Relaxed structures: Sb2STe2

In Sb2STe2, one Sb atom in 14 was replaced by Ge, As or Cd. All runs used one cell of 35 atoms, in which the atoms and the lattice relaxed.

Sb2STe2 (R-3m), relaxed in r2SCAN+D3(BJ):
{"group": "R-3m", "cell": {"a": 4.153, "c": 29.912}, "sites": [["S", "3a", 0, 0, 0], ["Sb", "6c", 0, 0, 0.3888], ["Te", "6c", 0, 0, 0.2197]]}

Ge substituting for Sb in Sb2STe2 (R-3m), 1 in 14, relaxed in r2SCAN+D3(BJ):
{"group": "R3", "cell": {"a": 10.92, "c": 29.951}, "sites": [["Ge", "3a", 0, 0, 0.5356], ["S", "3a", 0, 0, 0.1424], ["S", "9b", 0.0469, 0.8086, 0.8097], ["S", "9b", 0.1397, 0.4232, 0.1418], ["Sb", "3a", 0, 0, 0.7534], ["Sb", "9b", 0.0461, 0.8087, 0.4208], ["Sb", "9b", 0.0499, 0.809, 0.1988], ["Sb", "9b", 0.1403, 0.4297, 0.7541], ["Sb", "9b", 0.1425, 0.4265, 0.5322], ["Te", "3a", 0, 0, 0.3623], ["Te", "3a", 0, 0, 0.9235], ["Te", "9b", 0.0464, 0.8143, 0.5893], ["Te", "9b", 0.0486, 0.8091, 0.0284], ["Te", "9b", 0.1429, 0.4283, 0.9238], ["Te", "9b", 0.1436, 0.4283, 0.3621]]}

Ge substituting for Sb in Sb2STe2 (R-3m), 1 in 14, relaxed in rVV10:
{"group": "R3", "cell": {"a": 11.153, "c": 29.879}, "sites": [["Ge", "3a", 0, 0, 0.6774], ["S", "3a", 0, 0, 0.285], ["S", "9b", 0.046, 0.8079, 0.9525], ["S", "9b", 0.1428, 0.4273, 0.2852], ["Sb", "3a", 0, 0, 0.8946], ["Sb", "9b", 0.0467, 0.8093, 0.5622], ["Sb", "9b", 0.05, 0.8084, 0.3436], ["Sb", "9b", 0.141, 0.4301, 0.8955], ["Sb", "9b", 0.1428, 0.426, 0.6767], ["Te", "3a", 0, 0, 0.0691], ["Te", "3a", 0, 0, 0.5022], ["Te", "9b", 0.0463, 0.8157, 0.7345], ["Te", "9b", 0.0473, 0.8088, 0.1688], ["Te", "9b", 0.1429, 0.4282, 0.0695], ["Te", "9b", 0.143, 0.4282, 0.5022]]}

Ge substituting for Sb in Sb2STe2 (R-3m), 1 in 14, relaxed in r2SCAN+rVV10:
{"group": "R3", "cell": {"a": 10.924, "c": 29.948}, "sites": [["Ge", "3a", 0, 0, 0.4666], ["S", "3a", 0, 0, 0.8578], ["S", "9b", 0.0485, 0.238, 0.5243], ["S", "9b", 0.1409, 0.713, 0.857], ["Sb", "3a", 0, 0, 0.2469], ["Sb", "9b", 0.0448, 0.2368, 0.9125], ["Sb", "9b", 0.0501, 0.2409, 0.1344], ["Sb", "9b", 0.1416, 0.7165, 0.4676], ["Sb", "9b", 0.1431, 0.7134, 0.2456], ["Te", "3a", 0, 0, 0.0765], ["Te", "3a", 0, 0, 0.6381], ["Te", "9b", 0.0481, 0.2384, 0.3048], ["Te", "9b", 0.0483, 0.2386, 0.7427], ["Te", "9b", 0.1423, 0.7141, 0.6381], ["Te", "9b", 0.1493, 0.7128, 0.0777]]}

As substituting for Sb in Sb2STe2 (R-3m), 1 in 14, relaxed in r2SCAN+D3(BJ):
{"group": "R3", "cell": {"a": 10.945, "c": 29.928}, "sites": [["As", "3a", 0, 0, 0.4617], ["S", "3a", 0, 0, 0.8561], ["S", "9b", 0.0483, 0.2403, 0.5239], ["S", "9b", 0.1447, 0.7168, 0.8569], ["Sb", "3a", 0, 0, 0.2462], ["Sb", "9b", 0.0455, 0.2382, 0.1356], ["Sb", "9b", 0.0456, 0.2392, 0.9131], ["Sb", "9b", 0.1427, 0.7125, 0.2449], ["Sb", "9b", 0.1462, 0.7184, 0.4692], ["Te", "3a", 0, 0, 0.0766], ["Te", "3a", 0, 0, 0.6367], ["Te", "9b", 0.0495, 0.2394, 0.3041], ["Te", "9b", 0.0502, 0.2389, 0.7434], ["Te", "9b", 0.1407, 0.7138, 0.638], ["Te", "9b", 0.1521, 0.7118, 0.0783]]}

As substituting for Sb in Sb2STe2 (R-3m), 1 in 14, relaxed in rVV10:
{"group": "R3", "cell": {"a": 11.181, "c": 29.815}, "sites": [["As", "3a", 0, 0, 0.9673], ["S", "3a", 0, 0, 0.572], ["S", "9b", 0.0499, 0.8108, 0.2383], ["S", "9b", 0.143, 0.4285, 0.5716], ["Sb", "3a", 0, 0, 0.1807], ["Sb", "9b", 0.0464, 0.8099, 0.8488], ["Sb", "9b", 0.0514, 0.812, 0.6277], ["Sb", "9b", 0.1406, 0.4278, 0.1807], ["Sb", "9b", 0.1409, 0.4281, 0.9614], ["Te", "3a", 0, 0, 0.3548], ["Te", "3a", 0, 0, 0.7889], ["Te", "9b", 0.0452, 0.8183, 0.0195], ["Te", "9b", 0.0464, 0.8071, 0.4545], ["Te", "9b", 0.1431, 0.4272, 0.7883], ["Te", "9b", 0.1446, 0.4278, 0.3546]]}

As substituting for Sb in Sb2STe2 (R-3m), 1 in 14, relaxed in r2SCAN+rVV10:
{"group": "R3", "cell": {"a": 10.957, "c": 29.94}, "sites": [["As", "3a", 0, 0, 0.9666], ["S", "3a", 0, 0, 0.5724], ["S", "9b", 0.0502, 0.8112, 0.2383], ["S", "9b", 0.1416, 0.4268, 0.5714], ["Sb", "3a", 0, 0, 0.1823], ["Sb", "9b", 0.0459, 0.8095, 0.8503], ["Sb", "9b", 0.0517, 0.8128, 0.6261], ["Sb", "9b", 0.14, 0.4276, 0.1821], ["Sb", "9b", 0.1407, 0.4284, 0.9597], ["Te", "3a", 0, 0, 0.3521], ["Te", "3a", 0, 0, 0.7917], ["Te", "9b", 0.0451, 0.8188, 0.0169], ["Te", "9b", 0.047, 0.8073, 0.4572], ["Te", "9b", 0.1433, 0.4273, 0.791], ["Te", "9b", 0.1446, 0.4277, 0.3519]]}

Cd substituting for Sb in Sb2STe2 (R-3m), 1 in 14, relaxed in r2SCAN+D3(BJ):
{"group": "R3", "cell": {"a": 10.953, "c": 29.823}, "sites": [["Cd", "3a", 0, 0, 0.4685], ["S", "3a", 0, 0, 0.8595], ["S", "9b", 0.0457, 0.2248, 0.5238], ["S", "9b", 0.1379, 0.7093, 0.8568], ["Sb", "3a", 0, 0, 0.2477], ["Sb", "9b", 0.0494, 0.2356, 0.9133], ["Sb", "9b", 0.0532, 0.2414, 0.1344], ["Sb", "9b", 0.137, 0.7103, 0.467], ["Sb", "9b", 0.1479, 0.7154, 0.2448], ["Te", "3a", 0, 0, 0.0774], ["Te", "3a", 0, 0, 0.6389], ["Te", "9b", 0.0449, 0.2379, 0.7429], ["Te", "9b", 0.0464, 0.2377, 0.3051], ["Te", "9b", 0.1398, 0.7145, 0.077], ["Te", "9b", 0.1445, 0.7155, 0.6376]]}

Cd substituting for Sb in Sb2STe2 (R-3m), 1 in 14, relaxed in rVV10:
{"group": "R3", "cell": {"a": 11.178, "c": 29.808}, "sites": [["Cd", "3a", 0, 0, 0.6747], ["S", "3a", 0, 0, 0.284], ["S", "9b", 0.0446, 0.806, 0.9524], ["S", "9b", 0.1513, 0.4397, 0.286], ["Sb", "3a", 0, 0, 0.8944], ["Sb", "9b", 0.0449, 0.805, 0.3439], ["Sb", "9b", 0.0484, 0.8131, 0.5629], ["Sb", "9b", 0.1452, 0.4255, 0.6771], ["Sb", "9b", 0.1463, 0.4308, 0.8947], ["Te", "3a", 0, 0, 0.0689], ["Te", "3a", 0, 0, 0.5015], ["Te", "9b", 0.047, 0.8083, 0.735], ["Te", "9b", 0.0482, 0.8103, 0.1689], ["Te", "9b", 0.1405, 0.4285, 0.0693], ["Te", "9b", 0.1423, 0.4288, 0.5021]]}

Cd substituting for Sb in Sb2STe2 (R-3m), 1 in 14, relaxed in r2SCAN+rVV10:
{"group": "R3", "cell": {"a": 10.963, "c": 29.857}, "sites": [["Cd", "3a", 0, 0, 0.4685], ["S", "3a", 0, 0, 0.8595], ["S", "9b", 0.0461, 0.2248, 0.5238], ["S", "9b", 0.138, 0.7091, 0.8569], ["Sb", "3a", 0, 0, 0.2478], ["Sb", "9b", 0.0492, 0.2356, 0.9133], ["Sb", "9b", 0.053, 0.2413, 0.1344], ["Sb", "9b", 0.1371, 0.7105, 0.4669], ["Sb", "9b", 0.1478, 0.7154, 0.2449], ["Te", "3a", 0, 0, 0.0775], ["Te", "3a", 0, 0, 0.6389], ["Te", "9b", 0.0448, 0.2379, 0.7428], ["Te", "9b", 0.0464, 0.2377, 0.3052], ["Te", "9b", 0.1401, 0.7147, 0.0769], ["Te", "9b", 0.1445, 0.7154, 0.6376]]}
